Relaxed structures: Ca2MnSnSe4

One point defect at a time was put into Ca2MnSnSe4: Se vacancy (next to 3 Ca, 2 Mn and 1 Sn); Se vacancy (next to 3 Ca, 1 Mn and 2 Sn); O interstitial. The perfect cell has 32 atoms. Its lattice was held, and the atoms relaxed.

Ca2MnSnSe4 (P2/m), spin-polarized, relaxed in HSE06:
{"group": "P2/m", "cell": {"a": 7.176, "b": 4.145, "c": 7.215, "beta": 109.42}, "sites": [["Ca", "1a", 0, 0, 0], ["Ca", "1f", 0, 0.5, 0.5], ["Mn", "1e", 0.5, 0.5, 0], ["Se", "2m", 0.2631, 0, 0.7665], ["Se", "2n", 0.2529, 0.5, 0.2382], ["Sn", "1g", 0.5, 0, 0.5]]}

A neutral Se vacancy (next to 3 Ca, 2 Mn and 1 Sn) in Ca2MnSnSe4 (P2/m), 32-atom cell, spin-polarized, relaxed in HSE06:
31
Lattice="4.769 0 6.8106 -7.1757 8.2893 -0.0086 -7.1757 -8.2893 -0.0086" pbc="T T T"
Mn -10.781 -1.958 0.039
Ca -0.029 0 0.006
Mn -10.781 1.958 0.039
Mn -3.492 -2.296 0.085
Mn -3.492 2.296 0.085
Se -5.843 -2.061 1.517
Se -9.55 0 1.495
Se -5.843 2.061 1.517
Se -5.934 -6.229 1.619
Se -9.587 -4.06 1.598
Se -2.48 0 1.561
Se -9.587 4.06 1.598
Se -5.934 6.229 1.619
Ca -1.192 -2.116 3.34
Ca -1.192 2.116 3.34
Sn -4.795 -4.157 3.411
Ca -8.418 -2.003 3.376
Sn -4.735 0 3.351
Ca -8.418 2.003 3.376
Sn -4.795 4.157 3.411
Sn 1.86 0 3.706
Se -3.565 -2.062 5.111
Se -3.565 2.062 5.111
Se -3.739 -6.197 5.233
Se -7.125 -4.085 5.183
Se -7.165 0 5.202
Se -7.125 4.085 5.183
Se -3.739 6.197 5.233
Ca -2.336 0 6.734
Ca -2.386 -4.14 6.783
Ca -2.386 4.14 6.783

A neutral Se vacancy (next to 3 Ca, 2 Mn and 1 Sn) in Ca2MnSnSe4 (P2/m), 32-atom cell, spin-polarized, relaxed in PBEsol:
31
Lattice="4.677 0 6.729 -7.0478 8.1791 -0.0011 -7.0478 -8.1791 -0.0011" pbc="T T T"
Mn -10.57 -1.919 0.021
Ca -0.009 0 0.011
Mn -10.57 1.919 0.021
Mn -3.402 -2.315 0.112
Mn -3.402 2.315 0.112
Se -5.714 -2.038 1.481
Se -2.434 0 1.533
Se -5.714 2.038 1.481
Se -5.785 -6.16 1.599
Se -9.422 -3.985 1.563
Se -9.485 0 1.552
Se -9.422 3.985 1.563
Se -5.785 6.16 1.599
Ca -1.192 -2.117 3.27
Sn -4.664 0 3.322
Ca -1.192 2.117 3.27
Sn -4.718 -4.094 3.354
Ca -8.255 -1.978 3.355
Ca -8.255 1.978 3.355
Sn -4.718 4.094 3.354
Sn 1.809 0 3.71
Se -6.983 -4.051 5.143
Se -3.528 -2.031 5.082
Se -3.528 2.031 5.082
Se -6.983 4.051 5.143
Se -3.714 -6.155 5.173
Se -7.007 0 5.168
Se -3.714 6.155 5.173
Ca -2.343 -4.103 6.698
Ca -2.386 0 6.72
Ca -2.343 4.103 6.698

A neutral Se vacancy (next to 3 Ca, 2 Mn and 1 Sn) in Ca2MnSnSe4 (P2/m), 32-atom cell, spin-polarized, relaxed in r2SCAN:
31
Lattice="4.7513 0 6.808 -7.1543 8.2819 -0.0048 -7.1543 -8.2819 -0.0048" pbc="T T T"
Mn -10.758 -1.948 0.047
Ca -0.029 0 0.011
Mn -10.758 1.948 0.047
Mn -3.48 -2.308 0.092
Mn -3.48 2.308 0.092
Se -5.818 -2.062 1.511
Se -9.529 0 1.496
Se -5.818 2.062 1.511
Se -5.908 -6.222 1.614
Se -9.558 -4.052 1.593
Se -2.463 0 1.576
Se -9.558 4.052 1.593
Se -5.908 6.222 1.614
Ca -1.189 -2.123 3.333
Ca -1.189 2.123 3.333
Sn -4.785 -4.151 3.409
Ca -8.397 -1.999 3.379
Sn -4.715 0 3.355
Ca -8.397 1.999 3.379
Sn -4.785 4.151 3.409
Sn 1.838 0 3.74
Se -3.552 -2.057 5.116
Se -3.552 2.057 5.116
Se -3.745 -6.199 5.244
Se -7.106 -4.079 5.183
Se -7.146 0 5.212
Se -7.106 4.079 5.183
Se -3.745 6.199 5.244
Ca -2.33 0 6.737
Ca -2.38 -4.137 6.779
Ca -2.38 4.137 6.779

A neutral Se vacancy (next to 3 Ca, 1 Mn and 2 Sn) in Ca2MnSnSe4 (P2/m), 32-atom cell, spin-polarized, relaxed in HSE06:
31
Lattice="4.769 0 6.8106 -7.1757 8.2893 -0.0086 -7.1757 -8.2893 -0.0086" pbc="T T T"
Ca -7.161 -0.015 0.009
Mn -3.623 2.072 0.037
Ca -7.161 4.16 0.009
Se -9.597 -4.161 1.63
Se -5.949 -2.118 1.643
Se -9.642 0.049 1.566
Se -2.421 0.016 1.638
Se -5.925 2.072 1.62
Se -9.642 4.096 1.566
Se -5.949 6.263 1.643
Sn -4.974 -7.985 3.236
Sn -4.974 -4.449 3.236
Ca -1.227 -2.095 3.429
Ca -8.402 -2.05 3.421
Sn -4.78 -0.065 3.398
Ca -8.374 2.072 3.399
Sn -4.78 4.21 3.398
Ca -1.2 2.072 3.482
Se -3.58 2.072 5.133
Se -3.658 -6.217 5.205
Se -7.102 -4.121 5.236
Se -3.658 -2.049 5.188
Se 0.074 -0.023 5.245
Se -3.658 6.193 5.188
Se 0.039 -4.202 5.286
Se -7.137 0.058 5.278
Mn -5.713 2.072 6.682
Ca -2.458 -4.093 6.775
Mn 1.226 -2.115 6.779
Mn -5.949 -2.03 6.771
Ca -2.458 8.238 6.775

A neutral Se vacancy (next to 3 Ca, 1 Mn and 2 Sn) in Ca2MnSnSe4 (P2/m), 32-atom cell, spin-polarized, relaxed in PBEsol:
31
Lattice="4.677 0 6.729 -7.0478 8.1791 -0.0011 -7.0478 -8.1791 -0.0011" pbc="T T T"
Ca -7.047 -0.032 0.008
Mn -3.55 2.045 0.037
Ca -7.047 4.122 0.008
Se -9.499 0.044 1.545
Se -9.499 4.045 1.545
Se -5.821 -2.085 1.619
Se -2.393 0.021 1.605
Se -5.809 2.045 1.59
Se -2.393 4.068 1.605
Se -5.821 6.175 1.619
Sn -4.885 -7.891 3.177
Sn -4.885 -4.378 3.177
Ca -1.208 -2.069 3.397
Ca -8.256 -2.021 3.396
Sn -4.709 -0.051 3.365
Ca -8.23 2.045 3.375
Sn -4.709 4.141 3.365
Ca -1.17 2.045 3.452
Se -3.637 -2.077 5.13
Se -3.536 2.045 5.095
Se -3.637 6.167 5.13
Se -3.617 -6.134 5.156
Se -6.964 -4.057 5.209
Se 0.061 -4.149 5.249
Se 0.083 -0.032 5.21
Se -6.987 0.059 5.248
Mn -5.612 2.045 6.613
Ca -2.403 -4.069 6.721
Mn 1.209 -2.069 6.702
Mn -5.839 -2.021 6.7
Ca 4.645 -0.021 6.722

A neutral Se vacancy (next to 3 Ca, 1 Mn and 2 Sn) in Ca2MnSnSe4 (P2/m), 32-atom cell, spin-polarized, relaxed in r2SCAN:
31
Lattice="4.7513 0 6.808 -7.1543 8.2819 -0.0048 -7.1543 -8.2819 -0.0048" pbc="T T T"
Ca -7.139 -0.015 0.016
Mn -3.606 2.07 0.039
Ca -7.139 4.156 0.016
Se -9.566 -4.158 1.637
Se -5.931 -2.113 1.643
Se -2.411 0.018 1.642
Se -9.619 0.052 1.569
Se -5.903 2.07 1.62
Se -9.619 4.089 1.569
Se -5.931 6.254 1.643
Sn -4.976 -7.973 3.216
Sn -4.976 -4.449 3.216
Ca -1.227 -2.095 3.433
Ca -8.382 -2.046 3.428
Sn -4.768 -0.065 3.399
Ca -8.354 2.07 3.409
Sn -4.768 4.206 3.399
Ca -1.194 2.07 3.488
Se -3.571 2.07 5.144
Se -3.655 -6.211 5.211
Se -7.082 -4.113 5.245
Se -3.654 -2.049 5.2
Se -3.654 6.19 5.2
Se 0.038 -4.199 5.292
Se 0.072 -0.027 5.25
Se -7.116 0.058 5.287
Mn -5.684 2.07 6.68
Ca -2.455 -4.091 6.777
Mn 1.226 -2.115 6.769
Mn -5.928 -2.026 6.764
Ca -2.455 8.232 6.777

A neutral O interstitial in Ca2MnSnSe4 (P2/m), 32-atom cell, spin-polarized, relaxed in HSE06:
33
Lattice="4.769 0 6.8106 -7.1757 8.2893 -0.0086 -7.1757 -8.2893 -0.0086" pbc="T T T"
Ca -7.203 -4.051 0.067
Mn -10.801 -2.115 0.068
Mn -10.801 2.115 0.068
Ca -7.203 4.051 0.067
Se -9.646 0 1.264
Se -5.949 -6.229 1.504
Se -5.949 6.229 1.504
Se -9.604 -3.918 1.72
Se -5.835 -1.901 1.701
Se -2.576 0 1.706
Se -5.835 1.901 1.701
Se -9.604 3.918 1.72
Ca -1.11 -2.138 3.32
Ca -1.11 2.138 3.32
Sn -4.81 -4.229 3.382
Sn -4.58 0 3.401
Sn -4.81 4.229 3.382
Ca -8.459 -1.807 3.501
Ca -8.459 1.807 3.501
Sn -11.457 0 3.631
O -9.432 0 4.375
Se -3.551 -2.031 4.963
Se -6.602 0 4.987
Se -3.551 2.031 4.963
Se 0.007 0 5.128
Se -0.057 -4.219 5.222
Se -0.057 4.219 5.222
Se -3.998 -6.005 5.465
Se -3.998 6.005 5.465
Ca -9.599 0 6.58
Mn 0.889 -2.075 6.663
Ca -2.375 0 6.71
Mn 0.889 2.075 6.663

A neutral O interstitial in Ca2MnSnSe4 (P2/m), 32-atom cell, spin-polarized, relaxed in PBEsol:
33
Lattice="4.677 0 6.729 -7.0478 8.1791 -0.0011 -7.0478 -8.1791 -0.0011" pbc="T T T"
Mn -10.63 -2.034 0.027
Mn -3.683 -2.039 0.024
Mn -10.63 2.034 0.027
Mn -3.683 2.039 0.024
Ca -7.053 -4.055 0.057
Ca -7.053 4.055 0.057
Se -9.501 0 1.223
Se -2.403 0 1.522
Se -5.782 -6.16 1.565
Se -9.53 -3.969 1.607
Se -5.815 -1.985 1.628
Se -5.815 1.985 1.628
Se -9.53 3.969 1.607
Se -5.782 6.16 1.565
Ca -1.111 -2.066 3.304
Ca -1.111 2.066 3.304
Sn -4.75 -4.097 3.368
Ca -8.338 -1.841 3.438
Sn -4.554 0 3.365
Ca -8.338 1.841 3.438
Sn -4.75 4.097 3.368
Sn -11.355 0 3.537
O -9.26 0 4.205
Se -3.491 -2.087 5.013
Se -3.491 2.087 5.013
Se 0.095 0 5.113
Se -7.051 -3.968 5.156
Se -7.051 3.968 5.156
Se -3.935 -5.937 5.335
Se -6.652 0 5.291
Se -3.935 5.937 5.335
Ca -9.371 0 6.46
Ca -2.305 0 6.624

A neutral O interstitial in Ca2MnSnSe4 (P2/m), 32-atom cell, spin-polarized, relaxed in r2SCAN:
33
Lattice="4.7513 0 6.808 -7.1543 8.2819 -0.0048 -7.1543 -8.2819 -0.0048" pbc="T T T"
Ca -7.185 -4.046 0.066
Mn -10.783 -2.098 0.083
Mn -10.783 2.098 0.083
Ca -7.185 4.046 0.066
Se -9.617 0 1.277
Se -5.928 -6.219 1.503
Se -5.928 6.219 1.503
Se -9.581 -3.912 1.72
Se -5.822 -1.907 1.689
Se -2.545 0 1.689
Se -5.822 1.907 1.689
Se -9.581 3.912 1.72
Ca -1.105 -2.137 3.318
Ca -1.105 2.137 3.318
Sn -4.795 -4.215 3.387
Sn -4.566 0 3.394
Sn -4.795 4.215 3.387
Ca -8.434 -1.808 3.511
Ca -8.434 1.808 3.511
Sn -11.432 0 3.636
O -9.411 0 4.382
Se -3.533 -2.038 4.972
Se -6.602 0 5.02
Se -3.533 2.038 4.972
Se 0.008 0 5.131
Se -0.055 -4.213 5.228
Se -0.055 4.213 5.228
Se -3.993 -5.999 5.463
Se -3.993 5.999 5.463
Ca -9.568 0 6.59
Mn 0.884 -2.071 6.658
Ca -2.376 0 6.709
Mn 0.884 2.071 6.658
